Relaxed structures: GaSb

In GaSb, every Sb atom was replaced by N, P, As or Bi. Each began in the structure of GaSb, and the atoms and the lattice relaxed within its symmetry.

GaN (F-43m), relaxed in LDA (VASP):
{"group": "F-43m", "cell": {"a": 4.461}, "sites": [["Ga", "4a", 0, 0, 0], ["N", "4d", 0.25, 0.25, 0.75]]}

GaAs (F-43m), relaxed in LDA (VASP):
{"group": "F-43m", "cell": {"a": 5.613}, "sites": [["As", "4d", 0.25, 0.25, 0.75], ["Ga", "4a", 0, 0, 0]]}

GaBi (F-43m), relaxed in LDA (VASP):
{"group": "F-43m", "cell": {"a": 6.268}, "sites": [["Bi", "4d", 0.25, 0.25, 0.75], ["Ga", "4a", 0, 0, 0]]}

GaBi (F-43m), held on the lattice of GaSb, relaxed in LDA (VASP):
{"group": "F-43m", "cell": {"a": 6.059}, "sites": [["Bi", "4d", 0.25, 0.25, 0.75], ["Ga", "4a", 0, 0, 0]]}
